Relaxed structures: Zn3S2Se

In Zn3S2Se, one Zn atom in 12 (site 2 of 4) was replaced by Ga, In or Bi. All runs used one cell of 24 atoms, in which the atoms and the lattice relaxed.

Ga substituting for Zn (site 2 of 4) in Zn3S2Se (R3), 1 in 12, spin-polarized, relaxed in PBEsol (VASP):
24
Lattice="-6.7224 0 0 3.3612 -5.8218 0 3.3612 -1.9406 12.6347" pbc="T T T"
Zn 1.038 -5.759 0.029
Zn -2.145 -3.841 0.029
Zn 1.108 -2.044 0.029
S 0.966 -5.822 2.351
S -2.164 -3.747 2.351
S 1.198 -2.074 2.351
Ga 3.361 -5.822 2.954
Zn 0 -3.881 3.154
Zn -3.361 -1.941 3.186
Se 3.361 -5.822 5.521
S -3.361 -1.941 5.53
Se 0 -3.881 5.578
Zn 1.089 -5.901 6.385
Zn -2.294 -3.814 6.385
Zn 1.205 -1.928 6.385
S 1.123 -5.845 8.708
S -2.262 -3.872 8.708
S 1.139 -1.927 8.708
Zn 3.361 -5.822 9.449
Zn 0 -3.881 9.359
Zn -3.361 -1.941 9.478
S 3.361 -5.822 11.801
Se 0 -3.881 11.794
Se -3.361 -1.941 11.922

In substituting for Zn (site 2 of 4) in Zn3S2Se (R3), 1 in 12, spin-polarized, relaxed in PBEsol (VASP):
24
Lattice="-6.7678 0 0 3.3839 -5.8611 0 3.3839 -1.9537 12.6883" pbc="T T T"
Zn 1.018 -5.796 0
Zn -2.145 -3.845 0
Zn 1.127 -2.081 0
S 0.82 -5.86 2.316
S -2.101 -3.641 2.316
S 1.281 -2.221 2.316
In 3.384 -5.861 2.916
Zn 0 -3.907 3.196
Zn -3.384 -1.954 3.22
Se 0 -3.907 5.621
S -3.384 -1.954 5.565
Se 3.384 -5.861 5.65
Zn 1.081 -5.944 6.435
Zn -2.305 -3.825 6.435
Zn 1.223 -1.953 6.435
S 1.12 -5.89 8.76
S -2.277 -3.886 8.76
S 1.157 -1.947 8.76
Zn 0 -3.907 9.388
Zn 3.384 -5.861 9.459
Zn -3.384 -1.954 9.551
S 3.384 -5.861 11.813
Se 0 -3.907 11.818
Se -3.384 -1.954 12.012

Bi substituting for Zn (site 2 of 4) in Zn3S2Se (R3), 1 in 12, spin-polarized, relaxed in PBEsol (VASP):
24
Lattice="-6.773 0 0 3.3865 -5.8656 0 3.3865 -1.9552 12.8346" pbc="T T T"
S 0.691 -5.866 2.322
S -2.04 -3.531 2.322
S 1.348 -2.334 2.322
Bi 3.386 -5.866 2.669
Zn 0 -3.91 3.327
Zn -3.386 -1.955 3.362
Se 3.386 -5.866 5.749
Se 0 -3.91 5.727
S -3.386 -1.955 5.678
Zn 1.11 -5.946 6.543
Zn -2.318 -3.854 6.543
Zn 1.207 -1.931 6.543
S 1.116 -5.889 8.874
S -2.271 -3.887 8.874
S 1.156 -1.955 8.874
Zn 3.387 -5.866 9.548
Zn 0 -3.91 9.502
Zn -3.386 -1.955 9.654
S 3.387 -5.866 11.931
Se 0 -3.91 11.945
Se -3.386 -1.955 12.13
Zn 4.389 -7.754 12.818
Zn 1.25 -5.789 12.818
Zn 4.521 -4.053 12.818
